Relaxed structures: Ga2NP

One point defect at a time was put into Ga2NP: Ga-on-P antisite; P interstitial; H interstitial. The perfect cell has 28 atoms. Its lattice was held, and the atoms relaxed.

A neutral Ga-on-P antisite in Ga2NP (R3m), 28-atom cell, relaxed in PBE (VASP):
{"group": "R3", "cell": {"a": 9.422, "c": 17.662}, "sites": [["Ga", "3a", 0, 0, 0.2275], ["Ga", "3a", 0, 0, 0.6956], ["Ga", "3a", 0, 0, 0.8276], ["Ga", "9b", 0.0444, 0.2331, 0.901], ["Ga", "9b", 0.0515, 0.2391, 0.3705], ["Ga", "9b", 0.1403, 0.715, 0.7036], ["Ga", "9b", 0.1428, 0.7214, 0.2243], ["N", "3a", 0, 0, 0.339], ["N", "9b", 0.0479, 0.241, 0.0102], ["N", "9b", 0.1384, 0.7165, 0.3347], ["P", "9b", 0.0553, 0.2438, 0.5049], ["P", "9b", 0.1473, 0.7249, 0.8375]]}

A neutral P interstitial in Ga2NP (R3m), 28-atom cell, relaxed in PBE (VASP):
29
Lattice="-3.561 -4.1119 -5.8874 5.3415 -1.028 -5.8874 1.7805 -5.1399 5.8874" pbc="T T T"
P 1.718 -7.102 -8.186
P -0.133 -4.135 -8.025
Ga 1.419 -6.834 -5.87
Ga 3.538 -4.069 -5.742
Ga -0.086 -3.943 -5.708
P 3.569 -7.588 -5.411
N 1.653 -4.905 -5.253
N 3.506 -2.122 -5.247
N -1.704 -5.185 -5.147
N 3.536 -9.053 -4.708
Ga 1.794 -5.068 -3.307
Ga 3.51 -2.009 -3.291
Ga 0.027 -8.15 -3.24
Ga -1.749 -5.128 -3.177
Ga 5.378 -5.084 -3.201
Ga 0.056 -1.923 -3.218
Ga 3.574 -8.428 -2.867
P 3.567 -6.178 -2.365
P 0.087 -6.104 -2.267
P -1.608 -3.097 -2.159
P 1.791 -3.054 -2.247
Ga 3.629 -6.107 0.036
Ga 0.385 -5.795 0.056
Ga 1.842 -2.991 0.131
Ga 0.026 -0.355 0.165
N 1.868 -7.038 0.693
N 3.53 -4.032 0.671
N 0.138 -3.896 0.723
P 1.815 -5.044 3.712

A neutral H interstitial in Ga2NP (R3m), 28-atom cell, relaxed in PBE (VASP):
29
Lattice="-3.561 -4.1119 -5.8874 5.3415 -1.028 -5.8874 1.7805 -5.1399 5.8874" pbc="T T T"
Ga 1.794 -5.152 -11.565
P 1.762 -7.213 -8.101
P 0.028 -4.12 -8.044
P 3.577 -4.122 -8.049
Ga 3.023 -3.808 -5.794
Ga 1.835 -7.215 -5.719
Ga -0.087 -4.138 -5.669
N 3.604 -8.242 -5.136
N -1.783 -5.168 -5.095
N 1.668 -5.116 -5.129
N 3.463 -1.971 -5.131
Ga 3.573 -8.237 -3.166
Ga 3.535 -2.047 -3.15
Ga 0.049 -8.225 -3.135
Ga -1.782 -5.169 -3.117
Ga 5.403 -5.18 -3.125
Ga 1.776 -5.138 -3.15
Ga 0.032 -2.06 -3.116
P 0.016 -6.178 -2.159
P 3.569 -6.171 -2.216
P 1.799 -3.1 -2.147
Ga 0.119 -6.326 0.204
Ga 3.538 -6.086 0.181
Ga 1.976 -3.091 0.211
H -0.35 -3.901 0.28
N 1.813 -7.263 0.789
N 0.418 -4.347 0.816
N 3.651 -4.091 0.772
P 1.834 -5.153 3.74
